Relaxed structures from a DFT study of Sb on Sn's site in SnO2 (P42/mnm)

They can include metastable forms and reference structures, such as a clean host or a free molecule. Learned potentials proposed many of the starting structures, and made any amorphous part.

A periodic cell (O48SbSn23, charge +1), relaxed in r2SCAN:
72
Lattice="9.5187 0 0 0 9.5187 0 0 0 9.6027" pbc="T T T"
O 1.416 1.42 -0.001
O 8.105 8.099 -0.001
O 8.611 0.904 1.541
O 0.908 8.614 1.541
O 3.829 0.921 1.595
Sn 2.385 2.384 1.609
Sn 7.126 2.394 1.593
O 0.924 3.829 1.596
O 5.679 3.842 1.597
O 3.842 5.677 1.597
O 8.597 5.689 1.595
Sn 2.395 7.125 1.593
Sn 7.136 7.135 1.609
O 5.692 8.598 1.595
Sn 0.001 0 3.208
Sn 4.76 0 3.198
O 1.448 1.449 3.192
O 6.238 1.442 3.189
O 3.303 3.301 3.204
O 8.079 3.281 3.189
Sn 0.001 4.759 3.197
Sn 4.761 4.759 3.204
O 1.442 6.238 3.189
O 6.217 6.217 3.204
O 3.283 8.077 3.189
O 8.072 8.07 3.193
O 3.84 0.927 4.8
O 8.596 0.922 4.8
Sn 2.378 2.377 4.8
Sn 7.14 2.38 4.8
O 0.929 3.84 4.799
O 5.687 3.833 4.8
O 3.833 5.686 4.8
O 8.592 5.678 4.8
Sn 2.381 7.139 4.799
Sn 7.142 7.141 4.8
O 0.924 8.596 4.8
O 5.68 8.592 4.8
Sn 0.001 0 6.393
Sn 4.76 0 6.402
O 1.448 1.448 6.407
O 6.237 1.442 6.41
O 3.303 3.301 6.397
O 8.079 3.281 6.41
Sn 0.001 4.759 6.401
Sn 4.76 4.76 6.396
O 1.442 6.237 6.41
O 6.218 6.217 6.397
O 3.284 8.076 6.41
O 8.073 8.07 6.407
O 3.829 0.921 8.004
Sn 2.384 2.384 7.992
Sn 7.125 2.394 8.006
O 0.923 3.829 8.004
O 5.678 3.842 8.004
O 3.842 5.677 8.003
O 8.597 5.689 8.004
Sn 2.395 7.125 8.006
Sn 7.137 7.136 7.991
O 5.692 8.598 8.004
O 8.611 0.905 8.059
O 0.909 8.613 8.059
Sb 0.001 0 9.6
Sn 4.76 0 9.601
O 6.219 1.455 9.601
O 3.288 3.287 9.601
O 8.066 3.298 9.601
Sn 0.001 4.759 9.601
Sn 4.76 4.76 9.601
O 1.455 6.219 9.601
O 6.232 6.233 9.601
O 3.302 8.063 9.601

A periodic cell (O96SbSn47, charge +1), relaxed in r2SCAN:
144
Lattice="-9.5187 -9.5187 0 9.5187 -9.5187 0 0 -9.5187 9.6027" pbc="T T T"
O -1.449 -15.74 0
Sn 0.002 -14.274 0
O -3.306 -12.824 0
O 1.459 -12.827 0
O -6.22 -10.969 0
O -1.456 -10.975 0
O 3.308 -10.978 0
Sn -4.755 -9.517 0
Sn 0 -9.519 0
Sn 4.755 -9.521 0
O -8.109 -8.108 0
O -3.308 -8.06 0
O 1.456 -8.063 0
O 6.22 -8.069 0
O -6.233 -6.234 0
O -1.459 -6.211 0
O 3.306 -6.213 0
Sn -4.759 -4.76 0
Sn -0.002 -4.764 0
Sn 4.759 -4.76 0
O -3.285 -3.285 0
O 1.449 -3.298 0
O -1.409 -1.411 0
Sb 0 0 -0.001
O -0.905 -18.134 1.535
O -8.614 -10.422 1.535
Sn 2.381 -16.656 1.61
Sn -2.392 -16.645 1.594
O -3.837 -15.2 1.6
O 0.923 -15.217 1.595
O -5.682 -13.356 1.601
O -0.926 -13.36 1.602
O 3.837 -13.356 1.597
Sn -7.126 -11.911 1.594
Sn -2.38 -11.899 1.599
Sn 2.379 -11.898 1.601
Sn 7.138 -11.9 1.61
O -3.841 -10.444 1.602
O 0.925 -10.444 1.601
O 5.699 -10.441 1.595
O -5.699 -8.597 1.595
O -0.925 -8.594 1.601
O 3.841 -8.594 1.602
Sn -2.379 -7.14 1.601
Sn 2.38 -7.138 1.599
O -3.837 -5.682 1.597
O 0.926 -5.678 1.602
O -0.923 -3.821 1.595
O -1.446 -20.484 3.193
Sn 0 -19.038 3.209
O -3.282 -17.598 3.188
O 1.446 -17.591 3.194
O -1.439 -15.756 3.188
O -6.214 -15.733 3.199
O 3.302 -15.736 3.205
Sn -4.759 -14.278 3.203
Sn 0.004 -14.281 3.2
Sn 4.759 -14.278 3.202
O -8.079 -12.8 3.188
O -3.305 -12.824 3.199
O 1.457 -12.825 3.202
O 6.217 -12.82 3.205
O -6.237 -10.958 3.189
O -1.454 -10.973 3.2
O 3.307 -10.976 3.202
Sn -4.762 -9.515 3.2
Sn 0 -9.519 3.199
Sn 4.762 -9.522 3.2
O -3.307 -8.062 3.202
O 1.454 -8.064 3.2
O -1.457 -6.212 3.202
Sn -0.004 -4.757 3.2
Sn -2.379 -21.416 4.806
O 0.925 -19.962 4.795
O -0.925 -18.113 4.795
O 3.835 -18.113 4.803
Sn -2.38 -16.658 4.8
Sn 2.379 -16.659 4.806
O -3.833 -15.204 4.8
O 0.925 -15.203 4.803
O 5.685 -15.204 4.803
O -5.685 -13.352 4.8
O -0.925 -13.354 4.799
O 3.833 -13.352 4.803
O 8.593 -13.354 4.803
Sn -7.139 -11.899 4.8
Sn -2.379 -11.898 4.796
Sn 2.38 -11.899 4.803
O -3.835 -10.444 4.799
O 0.925 -10.443 4.808
O 5.684 -10.444 4.803
O -0.925 -8.594 4.808
O 3.835 -8.594 4.8
Sn -2.38 -7.139 4.803
Sn 2.379 -7.14 4.796
O 0.925 -5.684 4.799
Sn 0.004 -23.799 6.403
O 1.457 -22.344 6.401
O -1.454 -20.492 6.402
O 3.307 -20.495 6.401
Sn -4.762 -19.034 6.403
Sn 0 -19.038 6.404
Sn 4.762 -19.041 6.403
O -3.307 -17.58 6.401
O 1.454 -17.583 6.402
O 6.237 -17.598 6.414
O 8.079 -15.756 6.414
O -6.217 -15.736 6.398
O -1.457 -15.731 6.401
O 3.305 -15.733 6.403
Sn -4.759 -14.278 6.401
Sn -0.004 -14.276 6.403
Sn 4.759 -14.278 6.4
O -3.302 -12.821 6.398
O 1.439 -12.8 6.414
O 6.214 -12.824 6.403
O -1.446 -10.966 6.409
O 3.282 -10.959 6.414
Sn 0 -9.519 6.394
O 1.446 -8.072 6.409
O 0.923 -24.736 8.008
O -0.926 -22.878 8.001
O 3.837 -22.875 8.006
Sn -2.38 -21.418 8.003
Sn 2.379 -21.417 8.002
O -3.841 -19.963 8.001
O 0.925 -19.962 8.002
O 5.699 -19.96 8.008
O -5.699 -18.115 8.008
O -0.925 -18.113 8.002
O 3.841 -18.112 8.001
Sn -7.138 -16.656 7.993
Sn -2.379 -16.658 8.002
Sn 2.38 -16.657 8.003
Sn 7.126 -16.645 8.009
O -3.837 -15.2 8.006
O 0.926 -15.197 8.001
O 5.682 -15.2 8.002
O 3.837 -13.356 8.002
O -0.922 -13.339 8.008
Sn -2.381 -11.9 7.993
Sn 2.393 -11.911 8.009
O 8.613 -18.134 8.068
O 0.905 -10.423 8.068

A periodic cell (O48SbSn23, charge +1), relaxed in HSE06:
72
Lattice="9.5187 0 0 0 9.5187 0 0 0 9.6027" pbc="T T T"
Sb 0.001 0 0
O 8.617 0.9 1.533
O 0.903 8.619 1.533
O 3.83 0.919 1.595
Sn 2.382 2.382 1.608
Sn 7.126 2.394 1.593
O 0.921 3.831 1.595
O 5.677 3.844 1.596
O 3.844 5.675 1.596
O 8.599 5.688 1.595
Sn 2.395 7.125 1.593
Sn 7.139 7.138 1.608
O 5.691 8.6 1.596
Sn 0.001 0 3.206
Sn 4.76 0 3.198
O 1.449 1.449 3.193
O 6.238 1.446 3.189
O 3.301 3.299 3.202
O 8.075 3.281 3.189
Sn 0.001 4.76 3.198
Sn 4.76 4.759 3.204
O 1.446 6.238 3.189
O 6.22 6.22 3.202
O 3.283 8.073 3.189
O 8.071 8.069 3.193
O 3.841 0.925 4.8
O 8.598 0.92 4.799
Sn 2.379 2.378 4.8
Sn 7.14 2.38 4.8
O 0.926 3.841 4.8
O 5.685 3.835 4.8
O 3.835 5.684 4.8
O 8.594 5.677 4.8
Sn 2.381 7.139 4.8
Sn 7.142 7.141 4.8
O 0.922 8.598 4.8
O 5.679 8.594 4.8
Sn 0.001 0 6.392
Sn 4.76 0 6.401
O 1.449 1.449 6.407
O 6.238 1.446 6.411
O 3.301 3.299 6.397
O 8.075 3.281 6.411
Sn 0.001 4.759 6.402
Sn 4.76 4.759 6.396
O 1.446 6.238 6.411
O 6.22 6.219 6.398
O 3.283 8.073 6.411
O 8.072 8.07 6.407
O 3.83 0.919 8.004
Sn 2.383 2.382 7.991
Sn 7.126 2.393 8.007
O 0.921 3.83 8.004
O 5.677 3.844 8.004
O 3.844 5.675 8.004
O 8.599 5.688 8.004
Sn 2.394 7.125 8.006
Sn 7.138 7.137 7.991
O 5.69 8.6 8.004
O 8.619 0.899 8.067
O 0.902 8.619 8.067
Sn 4.761 0 9.601
O 1.412 1.413 9.601
O 6.22 1.459 9.601
O 3.284 3.283 9.601
O 8.062 3.299 9.601
Sn 0.001 4.76 9.601
Sn 4.76 4.759 9.601
O 1.459 6.22 9.601
O 6.236 6.236 9.601
O 3.301 8.06 9.601
O 8.108 8.105 9.6

A periodic cell (O48SbSn23, net moment 1 μB), relaxed in HSE06:
72
Lattice="9.5187 0 0 0 9.5187 0 0 0 9.6027" pbc="T T T"
Sb 0.001 0 0
O 8.613 0.906 1.546
O 0.908 8.613 1.543
O 3.831 0.922 1.597
Sn 2.384 2.383 1.607
Sn 7.128 2.392 1.595
O 0.923 3.831 1.595
O 5.679 3.841 1.597
O 3.842 5.677 1.599
O 8.597 5.688 1.597
Sn 2.393 7.127 1.595
Sn 7.137 7.136 1.606
O 5.689 8.597 1.595
Sn 0.001 0 3.207
Sn 4.76 0 3.199
O 6.232 1.447 3.192
O 1.451 1.451 3.194
O 3.304 3.302 3.202
O 8.074 3.287 3.192
Sn 0.001 4.76 3.199
Sn 4.76 4.759 3.204
O 1.446 6.233 3.192
O 6.217 6.217 3.202
O 3.288 8.072 3.192
O 8.069 8.067 3.194
O 3.84 0.927 4.801
O 8.596 0.922 4.8
Sn 2.379 2.378 4.8
Sn 7.14 2.38 4.8
O 0.928 3.84 4.799
O 5.686 3.834 4.799
O 3.835 5.685 4.801
O 8.592 5.679 4.801
Sn 2.38 7.139 4.8
Sn 7.142 7.141 4.8
O 0.924 8.596 4.798
O 5.68 8.592 4.799
Sn 0.001 0 6.391
Sn 4.76 0 6.401
O 6.233 1.446 6.408
O 1.451 1.451 6.406
O 3.304 3.302 6.397
O 8.074 3.286 6.408
Sn 0.001 4.759 6.401
Sn 4.76 4.759 6.396
O 1.447 6.233 6.408
O 6.217 6.217 6.397
O 3.288 8.072 6.408
O 8.069 8.068 6.406
O 3.831 0.922 8.005
Sn 2.385 2.384 7.993
Sn 7.128 2.392 8.005
O 0.923 3.831 8.003
O 5.679 3.841 8
O 3.842 5.678 8.002
O 8.597 5.688 8.004
Sn 2.393 7.127 8.004
Sn 7.136 7.135 7.993
O 5.689 8.597 8.002
O 8.614 0.905 8.057
O 0.907 8.614 8.054
Sn 4.76 0 9.601
O 1.42 1.42 9.601
O 6.218 1.458 9.601
O 3.292 3.29 9.601
O 8.063 3.301 9.601
Sn 0.001 4.76 9.601
Sn 4.76 4.759 9.601
O 1.458 6.218 9.601
O 6.229 6.229 9.601
O 3.303 8.061 9.601
O 8.101 8.099 9.601

A periodic cell (O48SbSn23, charge +1), relaxed in DD-RSH-CAM:
72
Lattice="9.5187 0 0 0 9.5187 0 0 0 9.6027" pbc="T T T"
Sb 0.001 0 0
O 8.622 0.896 1.528
O 0.899 8.623 1.528
O 3.832 0.917 1.595
Sn 2.381 2.38 1.608
Sn 7.125 2.394 1.592
O 0.918 3.832 1.595
O 5.675 3.846 1.596
O 3.846 5.673 1.595
O 8.602 5.686 1.595
Sn 2.395 7.125 1.592
Sn 7.14 7.139 1.608
O 5.689 8.602 1.596
Sn 0.001 0 3.206
Sn 4.76 0 3.198
O 6.239 1.45 3.188
O 1.45 1.451 3.193
O 3.298 3.296 3.201
O 8.07 3.28 3.188
Sn 0.001 4.76 3.198
Sn 4.76 4.759 3.203
O 1.45 6.239 3.188
O 6.223 6.222 3.201
O 3.282 8.069 3.188
O 8.07 8.068 3.193
O 3.843 0.922 4.8
O 8.601 0.918 4.799
Sn 2.379 2.378 4.8
Sn 7.14 2.38 4.8
O 0.923 3.843 4.8
O 5.683 3.838 4.8
O 3.838 5.681 4.8
O 8.597 5.676 4.8
Sn 2.381 7.139 4.8
Sn 7.142 7.14 4.8
O 0.92 8.601 4.8
O 5.678 8.597 4.8
Sn 0.001 0 6.392
Sn 4.76 0 6.401
O 6.239 1.45 6.412
O 1.451 1.45 6.407
O 3.298 3.297 6.398
O 8.071 3.28 6.412
Sn 0.001 4.759 6.402
Sn 4.76 4.759 6.396
O 1.45 6.239 6.412
O 6.223 6.222 6.398
O 3.282 8.069 6.412
O 8.07 8.068 6.407
O 3.832 0.917 8.004
Sn 2.382 2.381 7.991
Sn 7.125 2.394 8.008
O 0.919 3.832 8.005
O 5.674 3.846 8.004
O 3.846 5.673 8.004
O 8.602 5.686 8.004
Sn 2.395 7.125 8.007
Sn 7.139 7.139 7.991
O 5.688 8.602 8.004
O 8.624 0.895 8.072
O 0.898 8.624 8.072
Sn 4.761 0 9.601
O 1.41 1.411 9.6
O 6.221 1.462 9.601
O 3.28 3.278 9.601
O 8.059 3.297 9.601
Sn 0.001 4.76 9.601
Sn 4.76 4.759 9.601
O 1.462 6.222 9.601
O 6.24 6.24 9.601
O 3.299 8.057 9.601
O 8.111 8.108 9.6

A periodic cell (O48SbSn23, net moment 1 μB), relaxed in DD-RSH-CAM:
72
Lattice="9.5187 0 0 0 9.5187 0 0 0 9.6027" pbc="T T T"
Sb 0.001 0 0
O 8.617 0.902 1.54
O 0.903 8.617 1.537
O 3.833 0.919 1.597
Sn 2.383 2.382 1.607
Sn 7.127 2.392 1.594
O 0.921 3.833 1.595
O 5.677 3.844 1.597
O 3.844 5.675 1.599
O 8.6 5.686 1.597
Sn 2.393 7.126 1.594
Sn 7.138 7.137 1.607
O 5.688 8.599 1.595
Sn 0.001 0 3.207
Sn 4.76 0 3.199
O 1.453 1.452 3.194
O 6.234 1.451 3.191
O 3.301 3.299 3.201
O 8.07 3.286 3.191
Sn 0.001 4.76 3.199
Sn 4.76 4.759 3.204
O 1.451 6.234 3.191
O 6.22 6.219 3.201
O 3.287 8.069 3.191
O 8.068 8.066 3.194
O 3.842 0.924 4.801
O 8.599 0.92 4.8
Sn 2.379 2.378 4.8
Sn 7.14 2.379 4.8
O 0.925 3.841 4.799
O 5.684 3.837 4.799
O 3.837 5.682 4.801
O 8.595 5.677 4.801
Sn 2.38 7.139 4.8
Sn 7.142 7.141 4.8
O 0.922 8.599 4.798
O 5.679 8.595 4.799
Sn 0.001 0 6.391
Sn 4.76 0 6.401
O 6.234 1.45 6.409
O 1.453 1.453 6.406
O 3.301 3.3 6.398
O 8.07 3.285 6.409
Sn 0.001 4.759 6.401
Sn 4.76 4.759 6.396
O 1.451 6.234 6.409
O 6.22 6.219 6.398
O 3.287 8.068 6.409
O 8.068 8.066 6.406
O 3.833 0.919 8.005
Sn 2.384 2.383 7.992
Sn 7.127 2.392 8.006
O 0.921 3.833 8.003
O 5.677 3.844 8.001
O 3.844 5.675 8.003
O 8.6 5.686 8.005
Sn 2.393 7.126 8.005
Sn 7.138 7.136 7.993
O 5.688 8.6 8.003
O 8.618 0.901 8.063
O 0.902 8.618 8.06
Sn 4.76 0 9.601
O 1.417 1.417 9.601
O 6.22 1.461 9.601
O 3.288 3.286 9.601
O 8.06 3.299 9.601
Sn 0.001 4.76 9.601
Sn 4.76 4.759 9.601
O 1.461 6.22 9.601
O 6.233 6.232 9.601
O 3.301 8.058 9.601
O 8.104 8.102 9.601
